InCuHfS3 (P21/m)

InCuHfS3 was derived from InCuHfSe3 (P21/m) by replacing Se by S.

VASP relaxed the cell in r2SCAN, with PBE PAW potentials (S, Cu, In_d, Hf_pv), a 500 eV cutoff, Gaussian smearing of 0.02 eV. That geometry also served for the hybrid HSE06 (VASP). A copy was also relaxed with PBEsol (VASP) and the machine-learned potential PET-OMat-S.

Computing times, on virtual CPUs of a shared AMD EPYC server
Method | k-points | One run
r2SCAN (VASP) | 3×7×3 | not given
r2SCAN (GPAW) | 3×7×3 | 11 min on 8 CPUs
PBEsol (VASP) | 3×7×3 | not given
HSE06 (VASP) | 2×4×2 | not given
PET-OMat-S | n/a | under 1 s on 1 CPU
One run is the wall time to compute the 12-atom cell from scratch, at fixed geometry with those k-points, plus any analysis of its bands, orbitals and charges, which differs between methods.

The formation energy's elemental references include the S8 molecule.

The crystal is monoclinic, P21/m (No. 11), with a = 8.506 Å, b = 3.694 Å, c = 8.949 Å, β = 110.8°. Its sites are Cu 2e (0.080, 3/4, 0.102); S 2e (0.124, 3/4, 0.371), 2e (0.469, 1/4, 0.650), 2e (0.217, 1/4, 0.043); In 2e (0.782, 1/4, 0.242); Hf 2e (0.316, 1/4, 0.339).

Property | Method and value
Band gap (eV) | r2SCAN gives 0.86, HSE06 gives 1.35, PBEsol gives 0.35
Formation energy (eV/atom) | r2SCAN gives −1.103, PBEsol gives −0.972, PET-OMat-S gives −0.952
Volume per atom (Å³) | r2SCAN gives 21.90, PBEsol gives 20.81, PET-OMat-S gives 22.28
Bulk modulus (GPa) | PET-OMat-S gives 38
Harmonic-mean hole mass (m_e) | r2SCAN gives 1.79, PBEsol gives 0.42

In r2SCAN the gap is nearly direct; the valence edge is mainly Cu d and S p; the conduction edge is mainly Hf d.

At 0 K, PET-OMat-S finds no imaginary vibration in a supercell of 24 atoms.